Relaxed structures: AgCuAl2

In AgCuAl2, one Al atom in 18 (next to 3 Ag and 9 Al) was replaced by Zn, Ga or In. All runs used one cell of 36 atoms, in which the atoms and the lattice relaxed.

AgCuAl2 (P3m1), relaxed in r2SCAN:
{"group": "P3m1", "cell": {"a": 2.852, "c": 8.573}, "sites": [["Ag", "1c", "2/3", "1/3", 0.243], ["Al", "1a", 0, 0, 0.5036], ["Al", "1b", "1/3", "2/3", 0.7651], ["Cu", "1a", 0, 0, 0.9883]]}

AgCuAl2 (P3m1), relaxed in HSE06:
{"group": "P3m1", "cell": {"a": 2.878, "c": 8.628}, "sites": [["Ag", "1c", "2/3", "1/3", 0.7557], ["Al", "1a", 0, 0, 0.4965], ["Al", "1b", "1/3", "2/3", 0.2362], ["Cu", "1a", 0, 0, 0.0117]]}

Zn substituting for Al (next to 3 Ag and 9 Al) in AgCuAl2 (P3m1), 1 in 18, relaxed in r2SCAN:
{"group": "R3m", "cell": {"a": 8.545, "c": 25.701}, "sites": [["Ag", "9b", 0.1106, 0.5553, 0.2524], ["Ag", "9b", 0.1109, 0.2217, 0.9186], ["Ag", "9b", 0.1111, 0.2222, 0.2523], ["Al", "3a", 0, 0, 0.1656], ["Al", "3a", 0, 0, 0.499], ["Al", "9b", 0.2217, 0.1108, 0.0786], ["Al", "9b", 0.222, 0.444, 0.0788], ["Al", "9b", 0.2221, 0.1111, 0.7449], ["Al", "18c", 0.0012, 0.3341, 0.4988], ["Cu", "3a", 0, 0, 0.0038], ["Cu", "3a", 0, 0, 0.3376], ["Cu", "3a", 0, 0, 0.6706], ["Cu", "18c", 0.0006, 0.3348, 0.6706], ["Zn", "3a", 0, 0, 0.8298]]}

Zn substituting for Al (next to 3 Ag and 9 Al) in AgCuAl2 (P3m1), 1 in 18, relaxed in PBEsol:
{"group": "R3m", "cell": {"a": 8.541, "c": 25.508}, "sites": [["Ag", "9b", 0.1107, 0.5553, 0.2525], ["Ag", "9b", 0.1108, 0.2215, 0.9185], ["Ag", "9b", 0.1111, 0.2222, 0.2524], ["Al", "3a", 0, 0, 0.1663], ["Al", "3a", 0, 0, 0.4998], ["Al", "9b", 0.2215, 0.1108, 0.0783], ["Al", "9b", 0.222, 0.4441, 0.0787], ["Al", "9b", 0.2222, 0.1111, 0.7445], ["Al", "18c", 0.0015, 0.3346, 0.4996], ["Cu", "3a", 0, 0, 0.0032], ["Cu", "3a", 0, 0, 0.3372], ["Cu", "3a", 0, 0, 0.6702], ["Cu", "18c", 0.0007, 0.3354, 0.6702], ["Zn", "3a", 0, 0, 0.8302]]}

Zn substituting for Al (next to 3 Ag and 9 Al) in AgCuAl2 (P3m1), 1 in 18, relaxed in HSE06:
{"group": "R3m", "cell": {"a": 8.63, "c": 25.874}, "sites": [["Ag", "9b", 0.1106, 0.5553, 0.2519], ["Ag", "9b", 0.111, 0.222, 0.9183], ["Ag", "9b", 0.1111, 0.2222, 0.2518], ["Al", "3a", 0, 0, 0.1656], ["Al", "3a", 0, 0, 0.4989], ["Al", "9b", 0.2218, 0.1109, 0.079], ["Al", "9b", 0.222, 0.4439, 0.0791], ["Al", "9b", 0.2221, 0.1111, 0.7453], ["Al", "18c", 0.0009, 0.3338, 0.4988], ["Cu", "3a", 0, 0, 0.0038], ["Cu", "3a", 0, 0, 0.3375], ["Cu", "3a", 0, 0, 0.6706], ["Cu", "18c", 0.0004, 0.3327, 0.004], ["Zn", "3a", 0, 0, 0.8304]]}

Ga substituting for Al (next to 3 Ag and 9 Al) in AgCuAl2 (P3m1), 1 in 18, relaxed in r2SCAN:
{"group": "R3m", "cell": {"a": 8.556, "c": 25.736}, "sites": [["Ag", "9b", 0.222, 0.444, 0.7472], ["Ag", "9b", 0.2221, 0.4442, 0.0812], ["Ag", "9b", 0.2222, 0.1111, 0.7475], ["Al", "3a", 0, 0, 0.5014], ["Al", "3a", 0, 0, 0.8342], ["Al", "9b", 0.1103, 0.5552, 0.9221], ["Al", "9b", 0.1106, 0.5553, 0.255], ["Al", "9b", 0.111, 0.5555, 0.588], ["Al", "18c", 0.0004, 0.3344, 0.1678], ["Cu", "3a", 0, 0, 0.3294], ["Cu", "3a", 0, 0, 0.6626], ["Cu", "3a", 0, 0, 0.9958], ["Cu", "18c", 0.0003, 0.3324, 0.9962], ["Ga", "3a", 0, 0, 0.1695]]}

Ga substituting for Al (next to 3 Ag and 9 Al) in AgCuAl2 (P3m1), 1 in 18, relaxed in PBEsol:
{"group": "R3m", "cell": {"a": 8.554, "c": 25.532}, "sites": [["Ag", "9b", 0.2221, 0.4442, 0.7474], ["Ag", "9b", 0.2221, 0.4443, 0.0811], ["Ag", "9b", 0.2222, 0.1111, 0.7474], ["Al", "3a", 0, 0, 0.5006], ["Al", "3a", 0, 0, 0.8334], ["Al", "9b", 0.1103, 0.5551, 0.9224], ["Al", "9b", 0.1107, 0.5553, 0.2553], ["Al", "9b", 0.1111, 0.5555, 0.5883], ["Al", "18c", 0.0004, 0.3341, 0.1671], ["Cu", "3a", 0, 0, 0.3298], ["Cu", "3a", 0, 0, 0.663], ["Cu", "3a", 0, 0, 0.9963], ["Cu", "18c", 0.0003, 0.332, 0.9966], ["Ga", "3a", 0, 0, 0.1688]]}

Ga substituting for Al (next to 3 Ag and 9 Al) in AgCuAl2 (P3m1), 1 in 18, relaxed in HSE06:
{"group": "R3m", "cell": {"a": 8.639, "c": 25.901}, "sites": [["Ag", "9b", 0.1106, 0.5553, 0.5857], ["Ag", "9b", 0.1109, 0.5554, 0.2517], ["Ag", "9b", 0.1111, 0.2221, 0.252], ["Al", "3a", 0, 0, 0.1659], ["Al", "3a", 0, 0, 0.4986], ["Al", "9b", 0.2218, 0.4436, 0.4116], ["Al", "9b", 0.2219, 0.4439, 0.0787], ["Al", "9b", 0.2221, 0.4442, 0.7458], ["Al", "18c", 0.0015, 0.3339, 0.1655], ["Cu", "3a", 0, 0, 0.0042], ["Cu", "3a", 0, 0, 0.3374], ["Cu", "3a", 0, 0, 0.6706], ["Cu", "18c", 0.0013, 0.3341, 0.6705], ["Ga", "3a", 0, 0, 0.8308]]}

In substituting for Al (next to 3 Ag and 9 Al) in AgCuAl2 (P3m1), 1 in 18, relaxed in r2SCAN:
{"group": "R3m", "cell": {"a": 8.604, "c": 25.83}, "sites": [["Ag", "9b", 0.2204, 0.4408, 0.7454], ["Ag", "9b", 0.222, 0.4441, 0.0816], ["Ag", "9b", 0.2221, 0.4443, 0.4137], ["Al", "3a", 0, 0, 0.5017], ["Al", "3a", 0, 0, 0.8337], ["Al", "9b", 0.1062, 0.5531, 0.9239], ["Al", "9b", 0.1108, 0.5554, 0.2556], ["Al", "9b", 0.111, 0.2219, 0.921], ["Al", "18c", 0.0005, 0.3395, 0.168], ["Cu", "3a", 0, 0, 0.33], ["Cu", "3a", 0, 0, 0.6627], ["Cu", "3a", 0, 0, 0.9951], ["Cu", "18c", 0.002, 0.331, 0.9962], ["In", "3a", 0, 0, 0.1678]]}

In substituting for Al (next to 3 Ag and 9 Al) in AgCuAl2 (P3m1), 1 in 18, relaxed in PBEsol:
{"group": "R3m", "cell": {"a": 8.602, "c": 25.614}, "sites": [["Ag", "9b", 0.2206, 0.4412, 0.7462], ["Ag", "9b", 0.222, 0.4441, 0.0814], ["Ag", "9b", 0.2221, 0.4442, 0.4132], ["Al", "3a", 0, 0, 0.5007], ["Al", "3a", 0, 0, 0.8325], ["Al", "9b", 0.1056, 0.5528, 0.9247], ["Al", "9b", 0.1107, 0.2215, 0.921], ["Al", "9b", 0.1108, 0.5554, 0.2556], ["Al", "18c", 0.0005, 0.3391, 0.1671], ["Cu", "3a", 0, 0, 0.3306], ["Cu", "3a", 0, 0, 0.6628], ["Cu", "3a", 0, 0, 0.9958], ["Cu", "18c", 0.0013, 0.3281, 0.9966], ["In", "3a", 0, 0, 0.1685]]}

In substituting for Al (next to 3 Ag and 9 Al) in AgCuAl2 (P3m1), 1 in 18, relaxed in HSE06:
{"group": "R3m", "cell": {"a": 8.684, "c": 25.995}, "sites": [["Ag", "9b", 0.1076, 0.5538, 0.5875], ["Ag", "9b", 0.1106, 0.5553, 0.2513], ["Ag", "9b", 0.111, 0.5555, 0.9191], ["Al", "3a", 0, 0, 0.1664], ["Al", "3a", 0, 0, 0.4984], ["Al", "9b", 0.2197, 0.4394, 0.4099], ["Al", "9b", 0.222, 0.4441, 0.0782], ["Al", "9b", 0.2221, 0.111, 0.0794], ["Al", "18c", 0.0063, 0.3339, 0.1653], ["Cu", "3a", 0, 0, 0.0049], ["Cu", "3a", 0, 0, 0.3373], ["Cu", "3a", 0, 0, 0.67], ["Cu", "18c", 0.0036, 0.3349, 0.6704], ["In", "3a", 0, 0, 0.8322]]}
